Crystal record: Sn3Si13 (R3m)

The starting structure is that of Si (Fd-3m), with 3/16 of the Si replaced by Sn in one ordered arrangement.

How was it computed?
The geometry is from r2SCAN (VASP, 500 eV cutoff) under symmetry constraints. Single-point runs followed with the hybrid HSE06 (VASP). Values from PBEsol (VASP) follow a separate relaxation.

Computing times, on virtual CPUs of a shared Intel Xeon server
Method | k-points | One run
r2SCAN (VASP) | 8×8×8 | 3.4 min on 12 CPUs
PBEsol (VASP) | 8×8×8 | 4.9 min on 6 CPUs
r2SCAN-L (VASP) | 8×8×8 | 6.3 min on 4 CPUs
HSE06 (VASP) | 5×5×5 | 96 min on 16 CPUs
One run is the wall time to compute the 16-atom cell from scratch, at fixed geometry with those k-points, plus any analysis of its bands, orbitals and charges, which differs between methods.

Where are the atoms?
Trigonal, R3m (No. 160, hexagonal axes), with a = 3.992 Å, c = 78.602 Å
Si 3a (0, 0, 0.6849), 3a (0, 0, 0.4067), 3a (0, 0, 0.0641), 3a (0, 0, 0.7793), 3a (0, 0, 0.4367), 3a (0, 0, 0.1584), 3a (0, 0, 0.5309), 3a (0, 0, 0.1882), 3a (0, 0, 0.5607), 3a (0, 0, 0.2824), 3a (0, 0, 0.9398), 3a (0, 0, 0.6552), 3a (0, 0, 0.3125)
Sn 3a (0, 0, 0.0310), 3a (0, 0, 0.8124), 3a (0, 0, 0.9068)

What is known of its stability?
At 0 K, the machine-learned potential PET-OMat-S finds no imaginary vibration in a supercell of 64 atoms. In r2SCAN it is unstable against its elements.

What does the calculation predict?
Property | Method and value
Band gap (eV) | r2SCAN gives 0.16, HSE06 gives 0.52, PBEsol gives 0.00
Formation energy (eV/atom) | r2SCAN gives 0.121, PBEsol gives 0.109
Volume per atom (Å³) | r2SCAN gives 22.60, PBEsol gives 22.45

What has been measured?
The measured band gap is 0.83 eV (Kurosawa et al., 2015; on samples of about this composition whose sites are disordered), while HSE06 gives 0.52 eV.